Relaxed structures: In4P3Sb

The outermost plane of Sb on both faces of a (11-20) film of In4P3Sb was replaced by As or Bi. The film has 40 atoms in its cell. They relaxed, at the in-plane lattice that an earlier step gave it.

A (11-20) film of In4P3Sb, about 11 Å thick ({110} on the underlying cubic axes), relaxed in PBEsol:
40
Lattice="14.2114 -0.0007 0 -1.2785 7.2726 0 0 0 21.5253" pbc="T T F"
Sb 3.272 6.662 5.843
P 0.43 1.291 6.373
P 10.951 3.152 6.429
P 7.238 4.99 6.415
In 2.919 1.46 6.703
In 5.832 7.009 7.008
In 13.365 3.349 7.083
In 9.64 5.194 7.1
In 2.484 5.62 8.371
Sb 3.948 3.275 8.498
In 0.005 0.125 8.616
In 10.436 1.934 8.629
In 6.715 3.773 8.607
P 7.909 1.487 8.675
P -0.018 5.144 8.661
P 10.418 6.961 8.713
In 7.335 0.104 10.763
P 0.561 1.459 10.763
In 3.061 1.931 10.763
P 11.048 3.28 10.763
In -0.617 3.761 10.763
P 7.272 5.088 10.763
In 9.802 5.547 10.763
Sb 3.279 6.866 10.763
P 10.418 6.961 12.813
In 0.005 0.125 12.91
P 7.909 1.487 12.85
In 10.436 1.934 12.897
In 6.715 3.773 12.919
P -0.018 5.144 12.864
Sb 3.948 3.275 13.027
In 2.484 5.62 13.155
In 13.365 3.349 14.442
In 9.64 5.194 14.425
In 5.832 7.009 14.518
In 2.919 1.46 14.822
P 10.951 3.152 15.096
P 7.238 4.99 15.111
P 0.43 1.291 15.152
Sb 3.272 6.662 15.682

A (11-20) film of In4P3Sb, about 11 Å thick ({110} on the underlying cubic axes), relaxed in r2SCAN:
40
Lattice="14.2114 -0.0007 0 -1.2785 7.2726 0 0 0 21.5253" pbc="T T F"
Sb 3.27 6.663 5.794
P 0.43 1.288 6.341
P 10.95 3.153 6.399
P 7.239 4.995 6.384
In 2.921 1.472 6.642
In 5.838 7.025 6.95
In 13.369 3.356 7.028
In 9.647 5.207 7.046
In 2.489 5.617 8.344
Sb 3.944 3.263 8.477
In 0.006 0.124 8.596
In 10.434 1.935 8.609
In 6.712 3.774 8.584
P -0.019 5.134 8.641
P 7.904 1.479 8.659
P 10.415 6.955 8.696
In 7.33 0.106 10.763
P 0.562 1.452 10.763
In 3.066 1.931 10.763
P 11.046 3.276 10.763
In -0.615 3.761 10.763
P 7.268 5.083 10.763
In 9.802 5.549 10.763
Sb 3.273 6.854 10.763
P 10.415 6.955 12.829
In 0.006 0.124 12.93
P 7.904 1.479 12.867
In 10.434 1.935 12.917
In 6.712 3.774 12.941
P -0.019 5.134 12.884
Sb 3.944 3.263 13.048
In 2.489 5.617 13.182
In 13.369 3.356 14.498
In 9.647 5.207 14.479
In 5.838 7.025 14.576
In 2.921 1.472 14.884
P 10.95 3.153 15.126
P 7.239 4.995 15.142
P 0.43 1.288 15.184
Sb 3.27 6.663 15.731

A (11-20) film of In4P3Sb, about 11 Å thick ({110} on the underlying cubic axes), with As for the outermost Sb, relaxed in PBEsol:
40
Lattice="14.2114 -0.0007 0 -1.2785 7.2726 0 0 0 22.8392" pbc="T T F"
As 3.271 6.702 6.73
P 0.485 1.274 7.034
P 10.954 3.163 7.088
P 7.194 5.016 7.081
In 2.983 1.392 7.415
In 13.385 3.331 7.729
In 9.615 5.207 7.747
In 5.726 6.998 7.707
In 2.494 5.619 9.03
Sb 3.959 3.282 9.156
In 0.009 0.112 9.268
P 7.898 1.494 9.32
In 10.43 1.937 9.279
In 6.718 3.785 9.277
P -0.008 5.133 9.313
P 10.418 6.966 9.362
In 7.335 0.126 11.42
P 0.563 1.446 11.42
In 3.061 1.934 11.42
P 11.045 3.28 11.42
In -0.613 3.751 11.42
P 7.28 5.111 11.42
In 9.812 5.555 11.42
Sb 3.282 6.866 11.42
P 7.898 1.494 13.519
P -0.008 5.133 13.527
P 10.418 6.966 13.477
In 0.009 0.112 13.571
In 10.43 1.937 13.56
In 6.718 3.785 13.562
Sb 3.959 3.282 13.683
In 2.494 5.619 13.809
In 13.385 3.331 15.111
In 9.615 5.207 15.093
In 5.726 6.998 15.132
In 2.983 1.392 15.424
P 0.485 1.274 15.805
P 10.954 3.163 15.751
P 7.194 5.016 15.759
As 3.271 6.702 16.109

A (11-20) film of In4P3Sb, about 11 Å thick ({110} on the underlying cubic axes), with As for the outermost Sb, relaxed in r2SCAN:
40
Lattice="14.2114 -0.0007 0 -1.2785 7.2726 0 0 0 22.8392" pbc="T T F"
As 3.269 6.701 6.694
P 0.484 1.269 7
P 7.196 5.021 7.048
P 10.954 3.164 7.056
In 2.985 1.401 7.354
In 5.732 7.013 7.649
In 13.391 3.338 7.672
In 9.622 5.22 7.692
In 2.499 5.617 9.007
Sb 3.953 3.271 9.134
In 0.01 0.11 9.248
P 7.893 1.488 9.304
In 10.429 1.938 9.259
In 6.714 3.788 9.253
P -0.01 5.123 9.293
P 10.415 6.959 9.346
In 7.331 0.129 11.42
P 0.564 1.44 11.42
In 3.067 1.935 11.42
P 11.043 3.277 11.42
In -0.611 3.751 11.42
P 7.275 5.106 11.42
In 9.81 5.557 11.42
Sb 3.277 6.857 11.42
P 7.893 1.488 13.535
P -0.01 5.123 13.546
P 10.415 6.959 13.493
In 0.01 0.11 13.591
In 10.429 1.938 13.58
In 6.714 3.788 13.586
Sb 3.953 3.271 13.705
In 2.499 5.617 13.832
In 9.622 5.22 15.147
In 13.391 3.338 15.167
In 5.732 7.013 15.19
In 2.985 1.401 15.485
P 0.484 1.269 15.839
P 10.954 3.164 15.783
P 7.196 5.021 15.791
As 3.269 6.701 16.145

A (11-20) film of In4P3Sb, about 11 Å thick ({110} on the underlying cubic axes), with Bi for the outermost Sb, relaxed in PBEsol:
40
Lattice="14.2114 -0.0007 0 -1.2785 7.2726 0 0 0 22.8392" pbc="T T F"
Bi 3.277 6.633 6.395
P 0.412 1.298 7.031
P 10.951 3.148 7.086
P 7.251 4.985 7.07
In 2.903 1.472 7.337
In 5.866 7.02 7.649
In 13.359 3.354 7.748
In 9.648 5.19 7.761
In 2.484 5.626 9.025
Sb 3.942 3.271 9.15
In 0.002 0.129 9.275
P 7.912 1.488 9.337
In 10.437 1.933 9.288
In 6.71 3.771 9.26
P -0.019 5.149 9.321
P 10.417 6.96 9.372
In 7.337 0.099 11.42
P 0.559 1.463 11.42
In 3.058 1.934 11.42
P 11.049 3.281 11.42
In -0.619 3.766 11.42
P 7.268 5.082 11.42
In 9.798 5.544 11.42
Sb 3.28 6.87 11.42
P 7.912 1.488 13.502
P -0.019 5.149 13.519
P 10.417 6.96 13.467
In 0.002 0.129 13.564
In 10.437 1.933 13.551
In 6.71 3.771 13.58
Sb 3.942 3.271 13.689
In 2.484 5.626 13.814
In 13.359 3.354 15.091
In 9.648 5.19 15.078
In 5.866 7.02 15.19
In 2.903 1.472 15.502
P 0.412 1.298 15.808
P 10.951 3.148 15.753
P 7.251 4.985 15.769
Bi 3.277 6.633 16.444

A (11-20) film of In4P3Sb, about 11 Å thick ({110} on the underlying cubic axes), with Bi for the outermost Sb, relaxed in r2SCAN:
40
Lattice="14.2114 -0.0007 0 -1.2785 7.2726 0 0 0 22.8392" pbc="T T F"
Bi 3.274 6.631 6.34
P 0.412 1.294 7
P 7.251 4.99 7.041
P 10.95 3.149 7.057
In 2.906 1.482 7.275
In 5.871 7.038 7.591
In 13.363 3.361 7.694
In 9.653 5.203 7.708
In 2.489 5.624 8.998
Sb 3.937 3.259 9.128
In 6.707 3.772 9.238
In 0.004 0.127 9.256
P 7.907 1.48 9.321
In 10.435 1.934 9.269
P -0.02 5.139 9.301
P 10.414 6.953 9.357
In 7.331 0.1 11.42
P 0.561 1.458 11.42
In 3.065 1.935 11.42
P 11.047 3.277 11.42
In -0.616 3.766 11.42
P 7.263 5.077 11.42
In 9.797 5.546 11.42
Sb 3.274 6.858 11.42
P 7.907 1.48 13.518
P -0.02 5.139 13.538
P 10.414 6.953 13.483
In 0.004 0.127 13.583
In 10.435 1.934 13.57
In 6.707 3.772 13.601
Sb 3.937 3.259 13.711
In 2.489 5.624 13.841
In 13.363 3.361 15.145
In 9.653 5.203 15.131
In 5.871 7.038 15.248
In 2.906 1.482 15.564
P 0.412 1.294 15.839
P 10.95 3.149 15.782
P 7.251 4.99 15.798
Bi 3.274 6.631 16.499
